Trigonal Mg2Sn2S3Se from first principles

Mg2Sn2S3Se was modelled from Pb2Sn2S3Se (R-3m; itself made from Pb4S3Se by substitution) by replacing Pb by Mg.

VASP relaxed the cell in r2SCAN, with PBE PAW potentials (Mg, S, Se, Sn_d), a 500 eV cutoff, Gaussian smearing of 0.1 eV. A copy was also relaxed with PBEsol (VASP) and the machine-learned potential PET-OMAD-S.

Computing times, on virtual CPUs of a shared AMD EPYC server
Method | k-points | One run
r2SCAN (VASP) | 11×11×11 | 4.2 min on 8 CPUs
PBEsol (VASP) | 11×11×11 | 2.7 min on 4 CPUs
PET-OMAD-S | n/a | under 1 s on 1 CPU
One run is the wall time to compute the 8-atom cell from scratch, at fixed geometry with those k-points, plus any analysis of its bands, orbitals and charges, which differs between methods.

The formation energy's elemental references include the S8 molecule. The density of states is a broadened average over interpolated bands, and can be 20% or more from the value at the Fermi level itself.

data_Mg2Sn2S3Se
_symmetry_space_group_name_H-M 'R-3m'
_symmetry_Int_Tables_number 166
_cell_length_a 3.91
_cell_length_b 3.91
_cell_length_c 39.455
_cell_angle_alpha 90
_cell_angle_beta 90
_cell_angle_gamma 120
loop_
_atom_site_label
_atom_site_fract_x
_atom_site_fract_y
_atom_site_fract_z
S1 0 0 0.2392
S2 0 0 0.5
Se1 0 0 0
Sn1 0 0 0.3813
Mg1 0 0 0.1298

Property | r2SCAN | PBEsol | PET-OMAD-S
Band gap (eV) | 0.08 | 0.00 | n/a
Formation energy (eV/atom) | −0.955 | −0.895 | −0.917
Volume per atom (Å³) | 21.77 | 21.30 | 21.09
Bulk modulus (GPa) | n/a | n/a | 62
Density of states at E_F (states/eV per atom) | n/a | 0.06 | n/a

At 0 K, PET-OMAD-S finds a vibration that is very soft or unstable.